Relaxed structures: InGa2AlP4

Films of InGa2AlP4 with (010) faces were cut to different thicknesses. Each has the bulk's composition, and bare surfaces. Indices refer to the conventional cell of the ordered crystal (Cm). On the hexagonal axes of the simpler crystal in which Al and In aren't told apart, (010) is of the type {11-20}. The in-plane lattice was held at the bulk's, and all atoms relaxed.

InGa2AlP4 (Cm), relaxed in PBEsol (VASP):
{"group": "Cm", "cell": {"a": 14.582, "b": 3.915, "c": 6.777, "beta": 117.58}, "sites": [["Al", "2a", 0.4999, 0.5, 0.3346], ["Ga", "2a", 0.2469, 0.5, 0.4143], ["Ga", "2a", 0.2538, 0, 0.9203], ["In", "2a", 0.0013, 0.5, 0.8325], ["P", "2a", 0.1864, 0, 0.5224], ["P", "2a", 0.1958, 0.5, 0.0272], ["P", "2a", 0.4289, 0.5, 0.5815], ["P", "2a", 0.4371, 0, 0.1171]]}

The (010) surface of InGa2AlP4 (Cm), 3.9 Å film, relaxed in PBEsol (VASP):
16
Lattice="12.9246 0.0002 0 -0.0128 6.7766 0 0 0 14.9574" pbc="T T F"
P 2.412 1.084 6.137
P 5.541 5.799 6.236
P 11.854 5.633 6.258
P 8.759 1.053 6.644
Ga 3.361 5.942 6.969
In 0.127 0.869 7.094
Al 6.537 0.828 7.287
Ga 9.825 5.899 7.311
Ga 3.369 2.511 7.647
Al 0.068 4.216 7.671
In 6.583 4.258 7.863
Ga 9.83 2.553 7.988
P 2.29 4.441 8.314
P 5.398 2.245 8.699
P 12.01 2.411 8.721
P 8.868 4.473 8.82

The (010) surface of InGa2AlP4 (Cm), 5.9 Å film, relaxed in PBEsol (VASP):
24
Lattice="12.9246 0.0002 0 -0.0128 6.7766 0 0 0 16.9147" pbc="T T F"
P 5.529 5.565 6.216
P 2.538 1.348 6.319
P 12.017 5.425 6.318
P 8.835 1.162 6.388
In 0.143 0.859 6.753
Al 6.595 0.737 6.879
Ga 9.854 5.936 6.898
Ga 3.388 6.057 6.888
Ga 9.539 2.139 8.457
Ga 3.106 2.246 8.457
P 5.537 2.157 8.457
P 11.933 2.364 8.457
P 8.868 4.452 8.457
P 2.32 4.582 8.457
In 6.319 4.588 8.457
Al 12.75 4.615 8.457
Al 6.595 0.737 10.036
Ga 9.854 5.936 10.016
Ga 3.388 6.057 10.026
In 0.143 0.859 10.162
P 8.835 1.162 10.527
P 2.538 1.348 10.596
P 12.017 5.425 10.597
P 5.529 5.565 10.699

The (010) surface of InGa2AlP4 (Cm), 7.8 Å film, relaxed in PBEsol (VASP):
32
Lattice="12.9246 0.0002 0 -0.0128 6.7766 0 0 0 18.8721" pbc="T T F"
P 5.558 5.632 6.165
P 2.55 1.268 6.284
P 12.007 5.459 6.288
P 8.84 1.16 6.501
In 0.179 0.833 6.857
Ga 3.422 6.017 6.93
Al 6.615 0.73 7.019
Ga 9.904 5.969 7.051
Ga 3.162 2.247 8.335
In 6.375 4.555 8.301
Al 12.813 4.561 8.321
P 2.339 4.52 8.392
P 5.554 2.176 8.519
Ga 9.583 2.226 8.467
P 11.96 2.357 8.472
P 8.895 4.503 8.55
P 2.439 1.115 10.322
Ga 3.114 5.614 10.405
P 12.009 5.565 10.353
P 5.491 5.745 10.4
P 8.807 1.132 10.48
Ga 9.618 5.635 10.537
Al 6.357 1.172 10.551
In 12.844 1.167 10.571
Ga 3.449 2.581 11.821
Ga 9.891 2.629 11.942
Al 0.147 4.118 11.853
In 6.635 4.221 12.015
P 2.372 4.548 12.371
P 5.551 2.071 12.584
P 9.006 4.657 12.588
P 12.026 2.243 12.707

The (010) surface of InGa2AlP4 (Cm), 9.8 Å film, relaxed in PBEsol (VASP):
40
Lattice="12.9246 0.0002 0 -0.0128 6.7766 0 0 0 20.8294" pbc="T T F"
P 5.551 5.589 6.174
P 12.047 5.452 6.322
P 2.591 1.297 6.355
P 8.845 1.143 6.451
In 0.213 0.836 6.825
Al 6.62 0.705 6.962
Ga 3.448 6.034 6.981
Ga 9.921 5.965 7.005
In 6.385 4.55 8.331
Ga 9.584 2.197 8.431
Ga 3.179 2.263 8.425
P 11.951 2.386 8.376
Al 12.83 4.579 8.382
P 5.569 2.17 8.458
P 2.351 4.538 8.455
P 8.907 4.473 8.481
Al 6.41 1.125 10.415
P 8.833 1.101 10.415
P 2.449 1.188 10.415
In 12.84 1.19 10.415
Ga 9.66 5.624 10.415
P 12.045 5.558 10.415
Ga 3.128 5.685 10.415
P 5.504 5.71 10.415
P 8.907 4.473 12.348
P 5.569 2.17 12.371
Ga 9.584 2.197 12.399
Ga 3.179 2.263 12.405
P 2.351 4.538 12.375
Al 12.83 4.579 12.447
P 11.951 2.386 12.453
In 6.385 4.55 12.498
Ga 3.448 6.034 13.849
Ga 9.921 5.965 13.825
Al 6.62 0.705 13.867
In 0.213 0.836 14.004
P 8.845 1.143 14.379
P 2.591 1.297 14.475
P 12.047 5.452 14.508
P 5.551 5.589 14.656
